Relaxed structures: Mg4Au2Ag3

One point defect at a time was put into Mg4Au2Ag3: Mg-on-Ag antisite (8-fold site); Ag vacancy (14-fold site); Au vacancy. The perfect cell has 36 atoms. Its lattice was held, and the atoms relaxed.

A neutral Mg-on-Ag antisite (8-fold site) in Mg4Au2Ag3 (P-3m1), 36-atom cell, relaxed in r2SCAN:
{"group": "P-3m1", "cell": {"a": 9.214, "c": 8.679}, "sites": [["Ag", "2d", "1/3", "2/3", 0.446], ["Ag", "3e", 0, 0.5, 0], ["Ag", "6i", 0.168, 0.3361, 0.5417], ["Au", "2d", "1/3", "2/3", 0.7783], ["Au", "6i", 0.1626, 0.3252, 0.203], ["Mg", "1a", 0, 0, 0], ["Mg", "2c", 0, 0, 0.3322], ["Mg", "2d", "1/3", "2/3", 0.111], ["Mg", "6i", 0.0041, 0.502, 0.3255], ["Mg", "6i", 0.1715, 0.3431, 0.8803]]}

A neutral Mg-on-Ag antisite (8-fold site) in Mg4Au2Ag3 (P-3m1), 36-atom cell, relaxed in PBEsol:
{"group": "P-3m1", "cell": {"a": 9.165, "c": 8.614}, "sites": [["Ag", "2d", "1/3", "2/3", 0.4439], ["Ag", "3e", 0, 0.5, 0], ["Ag", "6i", 0.1681, 0.3362, 0.5433], ["Au", "2d", "1/3", "2/3", 0.7747], ["Au", "6i", 0.163, 0.3259, 0.2058], ["Mg", "1a", 0, 0, 0], ["Mg", "2c", 0, 0, 0.3335], ["Mg", "2d", "1/3", "2/3", 0.1097], ["Mg", "6i", 0.0041, 0.5021, 0.3267], ["Mg", "6i", 0.1718, 0.3435, 0.8808]]}

A neutral Ag vacancy (14-fold site) in Mg4Au2Ag3 (P-3m1), 36-atom cell, relaxed in r2SCAN (doubtful: the result may have an error that comes from the set-up or the analysis):
{"group": "P3m1", "cell": {"a": 9.214, "c": 8.679}, "sites": [["Ag", "1b", "1/3", "2/3", 0.0056], ["Ag", "1c", "2/3", "1/3", 0.4617], ["Ag", "3d", 0.0101, 0.505, 0.5327], ["Ag", "3d", 0.1485, 0.297, 0.4665], ["Ag", "3d", 0.3353, 0.1676, 0.9923], ["Au", "1a", 0, 0, 0.2514], ["Au", "1c", "2/3", "1/3", 0.7861], ["Au", "3d", 0.0019, 0.5009, 0.1986], ["Au", "3d", 0.1656, 0.3312, 0.7977], ["Mg", "1a", 0, 0, 0.8985], ["Mg", "1b", "1/3", "2/3", 0.3319], ["Mg", "1b", "1/3", "2/3", 0.6799], ["Mg", "1c", "2/3", "1/3", 0.109], ["Mg", "3d", 0.0006, 0.5003, 0.8788], ["Mg", "3d", 0.163, 0.326, 0.1219], ["Mg", "3d", 0.3248, 0.1624, 0.6672], ["Mg", "3d", 0.3449, 0.1725, 0.3196]]}

A neutral Ag vacancy (14-fold site) in Mg4Au2Ag3 (P-3m1), 36-atom cell, relaxed in PBEsol (doubtful: the result may have an error that comes from the set-up or the analysis):
{"group": "P3m1", "cell": {"a": 9.165, "c": 8.614}, "sites": [["Ag", "1b", "1/3", "2/3", 0.007], ["Ag", "1c", "2/3", "1/3", 0.4571], ["Ag", "3d", 0.0081, 0.504, 0.535], ["Ag", "3d", 0.1505, 0.301, 0.4654], ["Ag", "3d", 0.3358, 0.1679, 0.9908], ["Au", "1a", 0, 0, 0.2604], ["Au", "1c", "2/3", "1/3", 0.7812], ["Au", "3d", 0.0021, 0.501, 0.2006], ["Au", "3d", 0.1659, 0.3318, 0.797], ["Mg", "1a", 0, 0, 0.8996], ["Mg", "1b", "1/3", "2/3", 0.3341], ["Mg", "1b", "1/3", "2/3", 0.6794], ["Mg", "1c", "2/3", "1/3", 0.107], ["Mg", "3d", 0.0002, 0.5001, 0.879], ["Mg", "3d", 0.1623, 0.3247, 0.1223], ["Mg", "3d", 0.3221, 0.1611, 0.6648], ["Mg", "3d", 0.3451, 0.1726, 0.3198]]}

A neutral Au vacancy in Mg4Au2Ag3 (P-3m1), 36-atom cell, relaxed in r2SCAN (doubtful: the result may have an error that comes from the set-up or the analysis):
{"group": "P3m1", "cell": {"a": 9.214, "c": 8.679}, "sites": [["Ag", "1a", 0, 0, 0.5084], ["Ag", "1b", "1/3", "2/3", 0.002], ["Ag", "1c", "2/3", "1/3", 0.4421], ["Ag", "3d", 0.1697, 0.3394, 0.4577], ["Ag", "3d", 0.3335, 0.1668, 0.9975], ["Ag", "3d", 0.5031, 0.0061, 0.5526], ["Au", "1c", "2/3", "1/3", 0.7816], ["Au", "3d", 0.1673, 0.3346, 0.7959], ["Au", "3d", 0.5003, 0.0006, 0.2133], ["Mg", "1a", 0, 0, 0.8868], ["Mg", "1b", "1/3", "2/3", 0.3256], ["Mg", "1b", "1/3", "2/3", 0.6758], ["Mg", "1c", "2/3", "1/3", 0.11], ["Mg", "3d", 0.1654, 0.3308, 0.1176], ["Mg", "3d", 0.3239, 0.1619, 0.6716], ["Mg", "3d", 0.3271, 0.1635, 0.3242], ["Mg", "3d", 0.5008, 0.0016, 0.8871]]}

A neutral Au vacancy in Mg4Au2Ag3 (P-3m1), 36-atom cell, relaxed in PBEsol (doubtful: the result may have an error that comes from the set-up or the analysis):
{"group": "P3m1", "cell": {"a": 9.165, "c": 8.614}, "sites": [["Ag", "1a", 0, 0, 0.5019], ["Ag", "1b", "1/3", "2/3", 0.002], ["Ag", "1c", "2/3", "1/3", 0.4378], ["Ag", "3d", 0.1706, 0.3412, 0.4593], ["Ag", "3d", 0.3341, 0.167, 0.9958], ["Ag", "3d", 0.504, 0.0079, 0.5547], ["Au", "1c", "2/3", "1/3", 0.7763], ["Au", "3d", 0.1676, 0.3352, 0.7957], ["Au", "3d", 0.5006, 0.0012, 0.2169], ["Mg", "1a", 0, 0, 0.888], ["Mg", "1b", "1/3", "2/3", 0.3263], ["Mg", "1b", "1/3", "2/3", 0.6743], ["Mg", "1c", "2/3", "1/3", 0.1082], ["Mg", "3d", 0.1651, 0.3302, 0.1187], ["Mg", "3d", 0.3216, 0.1608, 0.6697], ["Mg", "3d", 0.325, 0.1625, 0.3243], ["Mg", "3d", 0.501, 0.0019, 0.8884]]}
